Relaxed structures: SnIrO4

One point defect at a time was put into SnIrO4: Sn-on-Ir antisite; O interstitial. The perfect cell has 24 atoms. Its lattice was held, and the atoms relaxed.

A neutral Sn-on-Ir antisite in SnIrO4 (I41md), 24-atom cell, relaxed in PBEsol (VASP):
24
Lattice="0 0 -6.4198 -4.6255 4.6255 0 4.6255 4.6255 0" pbc="T T T"
O 1.412 1.412 -6.402
O -1.399 3.226 -6.38
O 3.214 3.214 -6.402
Ir 0 4.625 -6.395
O 1.399 6.025 -6.38
O -0.914 0.914 -4.774
Ir -2.313 2.313 -4.82
Sn 2.313 2.313 -4.811
O -3.712 3.712 -4.774
O 0.883 3.742 -4.838
O -0.883 5.509 -4.838
O -1.436 3.189 -3.269
O 1.436 6.062 -3.269
Ir 0 0 -3.232
O 1.401 1.401 -3.199
O 3.224 3.224 -3.199
Sn 0 4.625 -3.219
O -0.875 0.875 -1.657
O -3.75 3.75 -1.657
Sn -2.313 2.313 -1.638
Sn 2.313 2.313 -1.582
O 0.873 3.752 -1.566
O -0.873 5.499 -1.566
Sn 0 0 -0.012

A neutral O interstitial in SnIrO4 (I41md), 24-atom cell, relaxed in PBEsol (VASP):
25
Lattice="0 0 -6.4198 -4.6255 4.6255 0 4.6255 4.6255 0" pbc="T T T"
O -1.334 3.309 -6.356
Ir 0.15 4.685 -6.322
O 1.516 6.101 -6.322
Sn -2.39 6.84 -4.899
Ir -2.248 2.372 -4.806
O -3.717 3.747 -4.795
O 0.922 3.719 -4.76
O 3.655 5.494 -4.786
O -0.815 5.565 -4.825
O 1.147 1.464 -3.26
O -1.327 3.191 -3.251
O 1.477 6.136 -3.271
O 3.12 3.15 -3.196
Ir 4.512 4.579 -3.232
Sn 0.071 4.681 -3.224
O -1.611 5.341 -1.938
Ir 2.053 2.356 -1.702
O 3.607 5.429 -1.66
O 0.823 8.363 -1.682
Sn -2.262 2.41 -1.621
O 0.888 3.839 -1.501
O -0.343 5.822 -1.358
O 1.223 1.47 -0.101
O 3.048 3.157 -0.1
Sn 4.518 4.551 -0.045
